SrScCrO4 (Pnma)

The starting structure is that of BaTlVO4 (Pnma), with V replaced by Cr, Ba replaced by Sr, and Tl replaced by Sc.

VASP relaxed the atoms and the lattice in PBE+U, with PBE PAW potentials (O, Sc_sv, Cr_pv, Sr_sv), a 520 eV cutoff, Gaussian smearing of 0.05 eV, U = 3.7 eV on Cr d and 4×4×2 k-points along the computed cell's own vectors. r2SCAN was run once at that geometry, with no U, from the same starting spins. Its potential for Cr has the 3p shell in the core. The spins are collinear and spin–orbit coupling is left out, so no moment has an orbital part. An atom's moment is the part within a sphere round it, so the atoms' moments needn't add up to the cell's. In a test, such moments on V to Ni lay typically 0.2 to 0.4 μB from measured ordered moments. In a test, a search of spin orders like the one below ended with antiparallel spins for three in four known antiferromagnets, and with parallel ones for seven in eight ferromagnets.

Computing times, on virtual CPUs of a shared server
Method | k-points | Work | Runs | Total CPU time
PBE+U (VASP) | 4×4×2 | 1 cell of 28 atoms, relaxed | 7 | 9 h
r2SCAN (VASP) | 4×4×2 | 1 cell of 28 atoms, fixed geometry | 1 | 2.6 h
A total includes any relaxation, mostly from another method's geometry, and further runs for band edges, spin states, other properties or references, whose cells and meshes can differ.

A machine-learned potential finds that the relaxed structure, once disturbed, distorts and gains about 36 meV per atom or more. The atoms moved far, or the cell changed much in shape, as it relaxed. So its bonds may not be those of the starting structure. The PBE+U formation energy is against the pure elements, each relaxed by the same method but with no U on Cr. It includes the fitted corrections of Wang et al. (2021) that the Materials Project uses: −0.687 eV for each O and −1.999 eV for each Cr. In a test on known compounds, such values lay typically 0.05 eV per atom from measured enthalpies, and over 0.18 in one case of ten. It doesn't show whether the crystal is stable against other compounds.

The crystal is orthorhombic (Pnma). Its 28-atom cell in JSON:
{"lattice_angstrom": [[6.4463, 0.0, 0.0], [0.0, 6.2348, 0.0], [0.0, 0.0, 11.6684]], "species": ["O", "O", "O", "O", "O", "O", "O", "O", "O", "O", "O", "O", "O", "O", "O", "O", "Sc", "Sc", "Sc", "Sc", "Cr", "Cr", "Cr", "Cr", "Sr", "Sr", "Sr", "Sr"], "fractional": [[0.3743, 0.75, 0.012], [0.6257, 0.25, 0.988], [0.8743, 0.75, 0.488], [0.1257, 0.25, 0.512], [0.9187, 0.75, 0.936], [0.0813, 0.25, 0.064], [0.4187, 0.75, 0.564], [0.5813, 0.25, 0.436], [0.2357, 0.0414, 0.8333], [0.7643, 0.5414, 0.1667], [0.7357, 0.4586, 0.6667], [0.2643, 0.9586, 0.3333], [0.7643, 0.9586, 0.1667], [0.2357, 0.4586, 0.8333], [0.2643, 0.5414, 0.3333], [0.7357, 0.0414, 0.6667], [0.1815, 0.75, 0.4579], [0.8185, 0.25, 0.5421], [0.6815, 0.75, 0.0421], [0.3185, 0.25, 0.9579], [0.6951, 0.75, 0.6182], [0.3049, 0.25, 0.3818], [0.1951, 0.75, 0.8818], [0.8049, 0.25, 0.1182], [0.1172, 0.75, 0.1665], [0.8828, 0.25, 0.8335], [0.6172, 0.75, 0.3335], [0.3828, 0.25, 0.6665]]}

Spin moments in μB, in the same order of atoms:
PBE+U: 0.01 −0.01 −0.01 0.01 0.02 −0.02 −0.02 0.02 0.00 0.00 0.00 0.00 0.00 0.00 0.00 0.00 −0.02 0.02 0.02 −0.02 2.84 −2.84 −2.84 2.84 0.00 0.00 0.00 0.00
r2SCAN: −0.01 0.01 0.01 −0.01 0.00 0.00 0.00 0.00 −0.02 0.02 0.02 −0.02 0.02 −0.02 −0.02 0.02 −0.01 0.01 0.01 −0.01 2.74 −2.74 −2.74 2.74 0.00 0.00 0.00 0.00

Property | Method and value
Net spin moment of the 28-atom cell | PBE+U gives 0.00 μB, r2SCAN gives 0.00 μB
Formation energy | PBE+U gives −2.905 eV/atom
Volume | PBE+U gives 16.75 Å³ per atom

In PBE+U the state given has antiparallel spins that cancel, and a gap at the computed k-points. Its spins started with sizes of 4 μB on Cr. The crystal was first relaxed from a start with parallel spins, and two other patterns of signs were then tried at that geometry. The lower lay 2 meV per atom of Cr below the first state, so it was relaxed in its turn and is the one given. The first had parallel spins, with a net moment of 12.00 μB for this cell. So small a difference leaves the true order open. The relaxation kept the symmetry of the atoms and their starting spins. Any distortions of under 0.02 Å were then averaged out.